Relaxed structures: ZnSbAsO

Hydrostatic pressure was applied to ZnSbAsO. The atoms and the lattice relaxed at each pressure.

ZnSbAsO (P4/nmm), unstable to distortion according to a learned potential, relaxed in PBEsol (VASP):
{"group": "P4/nmm", "origin": 2, "cell": {"a": 3.876, "c": 8.894}, "sites": [["As", "2c", 0.25, 0.25, 0.3162], ["O", "2a", 0.25, 0.75, 0], ["Sb", "2c", 0.25, 0.25, 0.8671], ["Zn", "2b", 0.25, 0.75, 0.5]]}

ZnSbAsO (P4/nmm), unstable to distortion according to a learned potential, relaxed in LDA (SIESTA):
{"group": "P4/nmm", "origin": 2, "cell": {"a": 3.879, "c": 8.795}, "sites": [["As", "2c", 0.25, 0.25, 0.3154], ["O", "2a", 0.25, 0.75, 0], ["Sb", "2c", 0.25, 0.25, 0.8638], ["Zn", "2b", 0.25, 0.75, 0.5]]}

ZnSbAsO (P4/nmm), at 3 GPa, relaxed in r2SCAN (VASP):
{"group": "P4/nmm", "origin": 2, "cell": {"a": 3.86, "c": 8.835}, "sites": [["As", "2c", 0.25, 0.25, 0.3173], ["O", "2a", 0.25, 0.75, 0], ["Sb", "2c", 0.25, 0.25, 0.8669], ["Zn", "2b", 0.25, 0.75, 0.5]]}

ZnSbAsO (P4/nmm), at 3 GPa, relaxed in PBEsol (VASP):
{"group": "P4/nmm", "origin": 2, "cell": {"a": 3.845, "c": 8.725}, "sites": [["As", "2c", 0.25, 0.25, 0.3135], ["O", "2a", 0.25, 0.75, 0], ["Sb", "2c", 0.25, 0.25, 0.8644], ["Zn", "2b", 0.25, 0.75, 0.5]]}

ZnSbAsO (P4/nmm), at 3 GPa, relaxed in LDA (SIESTA):
{"group": "P4/nmm", "origin": 2, "cell": {"a": 3.852, "c": 8.623}, "sites": [["As", "2c", 0.25, 0.25, 0.3128], ["O", "2a", 0.25, 0.75, 0], ["Sb", "2c", 0.25, 0.25, 0.8612], ["Zn", "2b", 0.25, 0.75, 0.5]]}

ZnSbAsO (P4/nmm), at 6 GPa, relaxed in r2SCAN (VASP):
{"group": "P4/nmm", "origin": 2, "cell": {"a": 3.831, "c": 8.707}, "sites": [["As", "2c", 0.25, 0.25, 0.3153], ["O", "2a", 0.25, 0.75, 0], ["Sb", "2c", 0.25, 0.25, 0.8649], ["Zn", "2b", 0.25, 0.75, 0.5]]}

ZnSbAsO (P4/nmm), at 6 GPa, relaxed in PBEsol (VASP):
{"group": "P4/nmm", "origin": 2, "cell": {"a": 3.818, "c": 8.59}, "sites": [["As", "2c", 0.25, 0.25, 0.3114], ["O", "2a", 0.25, 0.75, 0], ["Sb", "2c", 0.25, 0.25, 0.8622], ["Zn", "2b", 0.25, 0.75, 0.5]]}

ZnSbAsO (P4/nmm), at 6 GPa, relaxed in LDA (SIESTA):
{"group": "P4/nmm", "origin": 2, "cell": {"a": 3.827, "c": 8.492}, "sites": [["As", "2c", 0.25, 0.25, 0.3107], ["O", "2a", 0.25, 0.75, 0], ["Sb", "2c", 0.25, 0.25, 0.8591], ["Zn", "2b", 0.25, 0.75, 0.5]]}

ZnSbAsO (P4/nmm), at 12 GPa, relaxed in r2SCAN (VASP):
{"group": "P4/nmm", "origin": 2, "cell": {"a": 3.782, "c": 8.5}, "sites": [["As", "2c", 0.25, 0.25, 0.3123], ["O", "2a", 0.25, 0.75, 0], ["Sb", "2c", 0.25, 0.25, 0.8617], ["Zn", "2b", 0.25, 0.75, 0.5]]}

ZnSbAsO (P4/nmm), at 12 GPa, relaxed in PBEsol (VASP):
{"group": "P4/nmm", "origin": 2, "cell": {"a": 3.772, "c": 8.379}, "sites": [["As", "2c", 0.25, 0.25, 0.3084], ["O", "2a", 0.25, 0.75, 0], ["Sb", "2c", 0.25, 0.25, 0.8589], ["Zn", "2b", 0.25, 0.75, 0.5]]}

ZnSbAsO (P4/nmm), at 12 GPa, relaxed in LDA (SIESTA):
{"group": "P4/nmm", "origin": 2, "cell": {"a": 3.788, "c": 8.278}, "sites": [["As", "2c", 0.25, 0.25, 0.3078], ["O", "2a", 0.25, 0.75, 0], ["Sb", "2c", 0.25, 0.25, 0.8558], ["Zn", "2b", 0.25, 0.75, 0.5]]}
